Crystal record: Ca2CrO3Br (P4/nmm)

Ca2CrO3Br was derived from Ca2FeO3Br (P4/nmm) by replacing Fe by Cr.

Structure relaxed by r2SCAN+D3(BJ) in a DFT program. Relaxed separately: the hybrid HSE06+D3(BJ) and rVV10.

Computing times, on virtual CPUs of a shared AMD EPYC server
Method | k-points | One run
r2SCAN+D3(BJ) | 8×8×2 | 1.8 min on 1 CPU
rVV10 | 8×8×2 | 86 s on 1 CPU
r2SCAN | 8×8×2 | 66 s on 1 CPU
HISS | 5×5×1 | 59 s on 2 CPUs
HSE06+D3(BJ) | 8×8×2 | 54 s on 8 CPUs
PBEsol+DMFT (w2dynamics) | 10×10×2 | not given
One run is the wall time to compute the 14-atom cell from scratch, at fixed geometry with those k-points, plus any analysis of its bands, orbitals and charges, which differs between methods. DMFT's k-points and times are for primitive cells, which can have fewer atoms, and one run covers its bands and all the iterations of its loop.

The formation energy's elemental references include the Br2 molecule. HSE06+D3(BJ): In tests on layered crystals, this functional made a layer's own lattice about 1% too small, and put the layers about 3% too close. Bulk Ca2CrO3Br was computed with parallel spins. At its relaxed geometry under rVV10, the lower of two antiparallel starts ends about 25 meV per magnetic atom lower, so the moment, gap and stability given are not the ground state's.

The crystal is tetragonal (P4/nmm). Its primitive cell in extended XYZ format, in Å:
14
Lattice="3.8311 0 0 0 3.8311 0 0 0 14.4075" pbc="T T T"
O 1.916 0 13.456
O 0 1.916 0.951
O 0 0 3.073
O 1.916 1.916 11.335
O 1.916 1.916 3.073
O 0 0 11.335
Ca 1.916 0 1.257
Ca 0 1.916 13.151
Ca 1.916 0 4.5
Ca 0 1.916 9.908
Cr 1.916 0 11.595
Cr 0 1.916 2.813
Br 1.916 0 8.565
Br 0 1.916 5.842

Property | r2SCAN+D3(BJ) | HSE06+D3(BJ) | rVV10
Band gap (eV) | 1.80 | 3.65 | 0.83
Formation energy (eV/atom) | −2.816 | −2.739 | −2.627
Spin moment per atom (μB) | 0.43 | 0.43 | 0.43
Volume per atom (Å³) | 15.10 | 14.64 | 15.59
Bulk modulus (GPa) | 59 | n/a | 58

In r2SCAN+D3(BJ) the valence edge is mainly Cr d. The hybrid HISS in a DFT program disagrees on the band gap, giving 4.87 eV. Dynamical mean-field theory (PBEsol+DMFT in w2dynamics; U = 5.7 eV and J = 0.7 eV on Cr d; a static U of 3 eV on Br p and 8 eV on O p) describes the paramagnet at 600 K. Such results depend on U and J, and a gap is typically 0.6 eV off. The paramagnet is an insulator, whose states are 75% Cr d just below the gap and 76% just above. It has a gap of about 2.3 eV and unscreened d moments of up to 2.9 μB.

At 0 K, rVV10 finds it unstable in this magnetic order.